Relaxed structures: Sc2In3GaN6

One point defect at a time was put into Sc2In3GaN6: N vacancy (next to 1 Ga, 4 In and 1 Sc); N vacancy (next to 4 In and 2 Sc); Ga-on-In antisite (site 1 of 2). The perfect cell has 36 atoms. Its lattice was held, and the atoms relaxed.

Sc2In3GaN6 (C2/m), relaxed in r2SCAN+D3(BJ):
{"group": "C2/m", "cell": {"a": 10.073, "b": 4.54, "c": 6.409, "beta": 108.25}, "sites": [["Ga", "2c", 0, 0, 0.5], ["In", "2a", 0, 0, 0], ["In", "4i", 0.1668, 0.5, 0.8277], ["N", "2b", 0, 0.5, 0], ["N", "2d", 0, 0.5, 0.5], ["N", "4i", 0.1612, 0, 0.3498], ["N", "4i", 0.1634, 0, 0.8208], ["Sc", "4i", 0.1641, 0.5, 0.3371]]}

A neutral N vacancy (next to 1 Ga, 4 In and 1 Sc) in Sc2In3GaN6 (C2/m), 36-atom cell, relaxed in r2SCAN:
35
Lattice="-3.0369 -2.2784 -6.1113 2.0173 4.5569 -6.1077 5.0543 -6.8353 0.0036" pbc="T T T"
In 1.997 -2.272 -11.155
Sc -0.012 0.01 -10.161
N -0.157 2.282 -9.988
Ga 2.925 -4.756 -9.34
N 3.01 -2.049 -9.162
N 1.187 -4.549 -8.238
Sc 1.042 -2.247 -8.166
N 1.026 0.015 -8.197
Sc 1.147 2.262 -8.198
In 4.034 -2.358 -7.182
N -1.035 -2.253 -7.21
N 4.061 -0.025 -7.16
In -1 0.052 -7.151
N 2.038 -6.828 -6.088
In 1.988 -4.559 -6.074
N 2.022 -2.29 -6.086
In 2.031 -0.004 -6.094
N 2.008 2.284 -6.112
In 4.963 -4.586 -5.202
N -0.049 -4.542 -5.075
In -0.006 -2.272 -5.055
N 5.068 -2.251 -5
N 0.043 -0.042 -4.931
Sc 2.979 -6.847 -4.014
N 2.992 -4.551 -3.977
Sc 2.991 -2.278 -4.045
N 2.932 -0.001 -3.947
N 6.043 -4.555 -3.081
Ga 1.016 0.178 -3.077
Ga 1.062 -4.563 -3.007
N 1.025 -2.481 -3.039
N 4.157 -6.843 -2.126
Sc 4.042 -4.574 -2.047
In 2.039 -2.262 -1.048
In 0.004 0.006 -0.021

A neutral N vacancy (next to 1 Ga, 4 In and 1 Sc) in Sc2In3GaN6 (C2/m), 36-atom cell, relaxed in PBEsol:
35
Lattice="-3.0276 -2.2709 -6.0945 2.0126 4.5418 -6.0916 5.0402 -6.8127 0.0029" pbc="T T T"
In 1.986 -2.267 -11.129
Sc -0.021 0.012 -10.13
N -0.153 2.277 -9.949
Ga 2.923 -4.709 -9.304
N 3.005 -2.081 -9.137
N 1.179 -4.532 -8.221
N 1.037 0.013 -8.192
Sc 1.154 2.258 -8.179
Sc 1.041 -2.24 -8.143
In 4.029 -2.359 -7.163
N -1.028 -2.247 -7.188
N 4.05 -0.022 -7.15
In -0.994 0.06 -7.14
N 2.035 -6.803 -6.074
In 1.985 -4.545 -6.056
N 2.019 -2.282 -6.069
In 2.028 -0.003 -6.082
N 2.009 2.276 -6.095
In 4.952 -4.568 -5.177
N -0.041 -4.528 -5.038
In -0.013 -2.261 -5.044
N 5.05 -2.245 -4.993
N 0.038 -0.036 -4.925
Sc 2.967 -6.828 -4.007
N 2.978 -4.537 -3.954
Sc 2.981 -2.267 -4.034
N 2.928 -0.003 -3.928
N 6.026 -4.539 -3.074
Ga 1.017 0.152 -3.065
Ga 1.043 -4.552 -3.013
N 1.025 -2.44 -3.035
N 4.139 -6.826 -2.129
Sc 4.031 -4.561 -2.047
In 2.042 -2.257 -1.046
In 0.003 0.006 -0.021

A neutral N vacancy (next to 4 In and 2 Sc) in Sc2In3GaN6 (C2/m), 36-atom cell, relaxed in r2SCAN:
{"group": "P-1", "cell": {"a": 7.195, "b": 7.883, "c": 8.501, "alpha": 108.24, "beta": 90.19, "gamma": 111.53}, "sites": [["Ga", "1f", 0.5, 0, 0.5], ["Ga", "2i", 0.1746, 0.6686, 0.8348], ["In", "1a", 0, 0, 0], ["In", "2i", 0.0571, 0.887, 0.6104], ["In", "2i", 0.2754, 0.4473, 0.057], ["In", "2i", 0.3368, 0.3359, 0.6633], ["In", "2i", 0.392, 0.2232, 0.2803], ["N", "1c", 0, 0.5, 0], ["N", "2i", 0.0566, 0.4045, 0.6203], ["N", "2i", 0.11, 0.2833, 0.2257], ["N", "2i", 0.1688, 0.1675, 0.8317], ["N", "2i", 0.2295, 0.0485, 0.4444], ["N", "2i", 0.2777, 0.9305, 0.0467], ["N", "2i", 0.3319, 0.8282, 0.6679], ["N", "2i", 0.3882, 0.7373, 0.2899], ["N", "2i", 0.4361, 0.6163, 0.8908], ["Sc", "2i", 0.1086, 0.7739, 0.2157], ["Sc", "2i", 0.2108, 0.5623, 0.4423], ["Sc", "2i", 0.4428, 0.1053, 0.8849]]}

A neutral N vacancy (next to 4 In and 2 Sc) in Sc2In3GaN6 (C2/m), 36-atom cell, relaxed in PBEsol:
{"group": "P-1", "cell": {"a": 7.174, "b": 7.86, "c": 8.474, "alpha": 108.21, "beta": 90.18, "gamma": 111.56}, "sites": [["Ga", "1f", 0.5, 0, 0.5], ["Ga", "2i", 0.1736, 0.6684, 0.8347], ["In", "1a", 0, 0, 0], ["In", "2i", 0.057, 0.8867, 0.61], ["In", "2i", 0.276, 0.448, 0.0572], ["In", "2i", 0.3373, 0.3365, 0.6627], ["In", "2i", 0.392, 0.2232, 0.2803], ["N", "1c", 0, 0.5, 0], ["N", "2i", 0.0564, 0.4055, 0.6204], ["N", "2i", 0.1095, 0.2834, 0.2257], ["N", "2i", 0.1693, 0.1679, 0.8315], ["N", "2i", 0.2296, 0.0483, 0.4442], ["N", "2i", 0.2786, 0.9296, 0.0466], ["N", "2i", 0.3326, 0.8287, 0.6672], ["N", "2i", 0.3866, 0.7371, 0.2897], ["N", "2i", 0.4366, 0.6167, 0.8906], ["Sc", "2i", 0.1081, 0.7741, 0.2149], ["Sc", "2i", 0.2104, 0.5629, 0.4418], ["Sc", "2i", 0.4425, 0.1049, 0.8845]]}

A neutral Ga-on-In antisite (site 1 of 2) in Sc2In3GaN6 (C2/m), 36-atom cell, relaxed in r2SCAN:
36
Lattice="-3.0369 -2.2784 -6.1113 2.0173 4.5569 -6.1077 5.0543 -6.8353 0.0036" pbc="T T T"
In 2.037 -2.303 -11.164
Sc -0.007 0.022 -10.18
N -0.131 2.287 -10.128
Ga 3.042 -4.737 -9.192
N 3.021 -2.038 -9.161
N 1.127 -4.552 -8.275
Sc 1.056 -2.258 -8.179
N 1.005 0.006 -8.192
Sc 1.042 2.287 -8.149
N 4.003 -4.548 -7.245
N -1.153 -2.287 -7.157
In 4.06 -2.281 -7.168
In -1.004 -0.017 -7.128
N 4.064 0.002 -7.137
N 2.046 -6.926 -6.107
In 2.01 -4.562 -6.125
N 2.017 -2.278 -6.108
In 2.025 0.005 -6.09
N 1.989 2.369 -6.109
N -0.03 -4.559 -5.078
In 5.038 -4.539 -5.088
N 5.188 -2.27 -5.059
In -0.025 -2.276 -5.047
N 0.031 -0.009 -4.97
Sc 2.993 -6.843 -4.067
N 3.029 -4.563 -4.023
Sc 2.978 -2.299 -4.037
N 2.908 -0.005 -3.94
Ga 1.009 -4.557 -3.054
N 1.013 -2.519 -3.055
N 1.009 2.278 -3.054
Ga 0.993 0.18 -3.023
N 4.166 -6.844 -2.087
Sc 4.042 -4.579 -2.036
In 1.997 -2.254 -1.051
Ga 0 0 0

A neutral Ga-on-In antisite (site 1 of 2) in Sc2In3GaN6 (C2/m), 36-atom cell, relaxed in PBEsol:
36
Lattice="-3.0276 -2.2709 -6.0945 2.0126 4.5418 -6.0916 5.0402 -6.8127 0.0029" pbc="T T T"
In 2.029 -2.296 -11.132
Sc -0.009 0.022 -10.148
N -0.124 2.281 -10.09
Ga 3.035 -4.711 -9.166
N 3.014 -2.041 -9.136
N 1.122 -4.535 -8.262
Sc 1.059 -2.253 -8.156
N 1.006 0.006 -8.181
Sc 1.042 2.281 -8.128
N 3.991 -4.534 -7.229
In 4.054 -2.276 -7.15
N -1.152 -2.28 -7.137
In -0.997 -0.017 -7.111
N 4.055 0.003 -7.124
N 2.042 -6.907 -6.091
In 2.004 -4.551 -6.108
N 2.013 -2.271 -6.092
In 2.022 0.009 -6.076
N 1.983 2.365 -6.092
N -0.029 -4.545 -5.059
In 5.022 -4.525 -5.072
In -0.029 -2.266 -5.033
N 5.178 -2.262 -5.047
N 0.034 -0.008 -4.954
Sc 2.983 -6.823 -4.055
N 3.02 -4.548 -4.002
Sc 2.966 -2.289 -4.027
N 2.904 -0.007 -3.921
Ga 1.006 -4.542 -3.046
N 1.011 -2.5 -3.047
Ga 0.99 0.169 -3.017
N 1.006 2.271 -3.046
N 4.149 -6.823 -2.094
Sc 4.034 -4.564 -2.035
In 1.996 -2.246 -1.051
Ga 0 0 0

A neutral Ga-on-In antisite (site 1 of 2) in Sc2In3GaN6 (C2/m), 36-atom cell, relaxed in r2SCAN+D3(BJ):
36
Lattice="-3.0253 -2.2698 -6.0886 2.011 4.5397 -6.0856 5.0363 -6.8095 0.0029" pbc="T T T"
In 2.027 -2.293 -11.123
Sc -0.009 0.021 -10.142
N -0.129 2.278 -10.094
Ga 3.032 -4.705 -9.158
N 3.012 -2.053 -9.126
N 1.121 -4.535 -8.242
N 1.013 0.007 -8.167
Sc 1.053 -2.252 -8.145
Sc 1.042 2.28 -8.12
N 3.992 -4.534 -7.217
N -1.141 -2.277 -7.131
In 4.049 -2.274 -7.141
In -0.999 -0.016 -7.104
N 4.046 0.004 -7.12
N 2.036 -6.903 -6.085
In 2.004 -4.547 -6.1
N 2.011 -2.27 -6.086
In 2.018 0.008 -6.071
N 1.986 2.364 -6.087
N -0.024 -4.544 -5.052
In 5.02 -4.523 -5.067
In -0.027 -2.266 -5.03
N 5.163 -2.263 -5.04
N 0.03 -0.006 -4.954
Sc 2.98 -6.819 -4.051
N 3.009 -4.547 -4.005
Sc 2.969 -2.288 -4.026
N 2.901 -0.005 -3.929
Ga 1.005 -4.54 -3.043
N 1.009 -2.487 -3.045
Ga 0.99 0.165 -3.014
N 1.005 2.27 -3.043
N 4.151 -6.818 -2.078
Sc 4.031 -4.561 -2.029
In 1.995 -2.246 -1.049
Ga 0 0 0
